Relaxed structures: Ta5NbN6

A uniaxial stress strained Ta5NbN6 along [010]. Positive strain is tensile. Indices refer to the conventional cell of the ordered crystal (Cm). On the hexagonal axes of the simpler crystal in which Nb and Ta aren't told apart, [010] is of the type <0001>. The atoms and the rest of the lattice relaxed, so that the only stress is the imposed one.

Ta5NbN6 (Cm), -1% uniaxial strain along [010], relaxed in PBE (VASP):
{"group": "Cm", "cell": {"a": 10.487, "b": 5.788, "c": 5.245, "beta": 120.01}, "sites": [["N", "4b", 0.0546, 0.2488, 0.5013], ["N", "4b", 0.2493, 0.2515, 0.1081], ["N", "4b", 0.4461, 0.2509, 0.8907], ["Nb", "2a", 0.4167, 0, 0.1665], ["Ta", "2a", 0.0827, 0.5, 0.8316], ["Ta", "2a", 0.0842, 0, 0.8351], ["Ta", "2a", 0.4165, 0.5, 0.1665], ["Ta", "4b", 0.25, 0.2504, 0.5001]]}

Ta5NbN6 (Cm), -2% uniaxial strain along [010], relaxed in PBE (VASP):
{"group": "Cm", "cell": {"a": 10.511, "b": 5.73, "c": 5.257, "beta": 120.01}, "sites": [["N", "4b", 0.0548, 0.2488, 0.5013], ["N", "4b", 0.2493, 0.2514, 0.1086], ["N", "4b", 0.4458, 0.2508, 0.8902], ["Nb", "2a", 0.4167, 0, 0.1666], ["Ta", "2a", 0.0826, 0.5, 0.8317], ["Ta", "2a", 0.0842, 0, 0.835], ["Ta", "2a", 0.4165, 0.5, 0.1665], ["Ta", "4b", 0.25, 0.2504, 0.5]]}

Ta5NbN6 (Cm), -3% uniaxial strain along [010], relaxed in PBE (VASP):
{"group": "Cm", "cell": {"a": 10.535, "b": 5.671, "c": 5.27, "beta": 120.01}, "sites": [["N", "4b", 0.0551, 0.2489, 0.5013], ["N", "4b", 0.2493, 0.2514, 0.109], ["N", "4b", 0.4456, 0.2508, 0.8898], ["Nb", "2a", 0.4168, 0, "1/6"], ["Ta", "2a", 0.0826, 0.5, 0.8317], ["Ta", "2a", 0.0841, 0, 0.8349], ["Ta", "2a", 0.4165, 0.5, 0.1665], ["Ta", "4b", 0.25, 0.2503, 0.5]]}

Ta5NbN6 (Cm), -3% uniaxial strain along [010], other dimensions held, relaxed in PBE (VASP):
{"group": "Cm", "cell": {"a": 10.463, "b": 5.671, "c": 5.232, "beta": 120.0}, "sites": [["N", "4b", 0.0546, 0.2489, 0.608], ["N", "4b", 0.2494, 0.2513, 0.3906], ["N", "4b", 0.446, 0.2507, 0.0013], ["Nb", "2a", 0.4168, 0, 0.6669], ["Ta", "2a", 0.0826, 0.5, 0.3335], ["Ta", "2a", 0.0841, 0, 0.3333], ["Ta", "2a", 0.4165, 0.5, 0.6665], ["Ta", "4b", 0.25, 0.2503, 0]]}
